Relaxed structures: InGa4PAs4

In InGa4PAs4, every In atom was replaced by Al or Sb. Each began in the structure of InGa4PAs4, and the atoms and the lattice relaxed within its symmetry.

InGa4PAs4 (R3m), relaxed in r2SCAN (VASP):
{"group": "R3m", "cell": {"a": 4.035, "c": 49.642}, "sites": [["As", "3a", 0, 0, 0.1474], ["As", "3a", 0, 0, 0.3527], ["As", "3a", 0, 0, 0.5465], ["As", "3a", 0, 0, 0.954], ["Ga", "3a", 0, 0, 0.0031], ["Ga", "3a", 0, 0, 0.1968], ["Ga", "3a", 0, 0, 0.4022], ["Ga", "3a", 0, 0, 0.7977], ["In", "3a", 0, 0, 0.5995], ["P", "3a", 0, 0, 0.7501]]}

AlGa4PAs4 (R3m), relaxed in r2SCAN (VASP):
{"group": "R3m", "cell": {"a": 3.978, "c": 48.729}, "sites": [["Al", "3a", 0, 0, 0.3999], ["As", "3a", 0, 0, 0.0497], ["As", "3a", 0, 0, 0.4503], ["As", "3a", 0, 0, 0.6489], ["As", "3a", 0, 0, 0.8511], ["Ga", "3a", 0, 0, 0.2015], ["Ga", "3a", 0, 0, 0.5985], ["Ga", "3a", 0, 0, 0.8009], ["Ga", "3a", 0, 0, 0.9993], ["P", "3a", 0, 0, 0.25]]}

SbGa4PAs4 (R3m), unstable to distortion according to a learned potential, relaxed in PBEsol (VASP):
{"group": "R3m", "cell": {"a": 3.951, "c": 53.107}, "sites": [["As", "3a", 0, 0, 0.1443], ["As", "3a", 0, 0, 0.3568], ["As", "3a", 0, 0, 0.5406], ["As", "3a", 0, 0, 0.9609], ["Ga", "3a", 0, 0, 0.008], ["Ga", "3a", 0, 0, 0.1909], ["Ga", "3a", 0, 0, 0.4035], ["Ga", "3a", 0, 0, 0.7952], ["P", "3a", 0, 0, 0.7504], ["Sb", "3a", 0, 0, 0.5994]]}
